Relaxed structures: Ni2SiO4

In Ni2SiO4, one Ni atom in 8 was replaced by In or Sb. All runs used one cell of 28 atoms, in which the atoms and the lattice relaxed.

In substituting for Ni in Ni2SiO4 (Fd-3m), 1 in 8, spin-polarized, relaxed in PBE (VASP):
{"group": "P2/m", "cell": {"a": 5.839, "b": 5.797, "c": 8.217, "beta": 90.56}, "sites": [["In", "1g", 0.5, 0, 0.5], ["Ni", "1b", 0, 0.5, 0], ["Ni", "1c", 0, 0, 0.5], ["Ni", "1e", 0.5, 0.5, 0], ["Ni", "4o", 0.2417, 0.2524, 0.7557], ["O", "2m", 0.0186, 0, 0.242], ["O", "2m", 0.4891, 0, 0.2359], ["O", "2n", 0.0142, 0.5, 0.253], ["O", "2n", 0.4851, 0.5, 0.2583], ["O", "4o", 0.2432, 0.2691, 0.4934], ["O", "4o", 0.2488, 0.2383, 0.0066], ["Si", "2m", 0.2481, 0, 0.1212], ["Si", "2n", 0.2491, 0.5, 0.37]]}

Sb substituting for Ni in Ni2SiO4 (Fd-3m), 1 in 8, spin-polarized, relaxed in PBE (VASP):
{"group": "P2/m", "cell": {"a": 5.83, "b": 5.884, "c": 8.265, "beta": 91.19}, "sites": [["Ni", "1b", 0, 0.5, 0], ["Ni", "1e", 0.5, 0.5, 0], ["Ni", "1g", 0.5, 0, 0.5], ["Ni", "4o", 0.2549, 0.2513, 0.7546], ["O", "2m", 0.0176, 0, 0.2241], ["O", "2m", 0.4883, 0, 0.2415], ["O", "2n", 0.0142, 0.5, 0.255], ["O", "2n", 0.4889, 0.5, 0.249], ["O", "4o", 0.2547, 0.2384, 0.0045], ["O", "4o", 0.2665, 0.2762, 0.4891], ["Sb", "1c", 0, 0, 0.5], ["Si", "2m", 0.2566, 0, 0.1157], ["Si", "2n", 0.2584, 0.5, 0.3654]]}
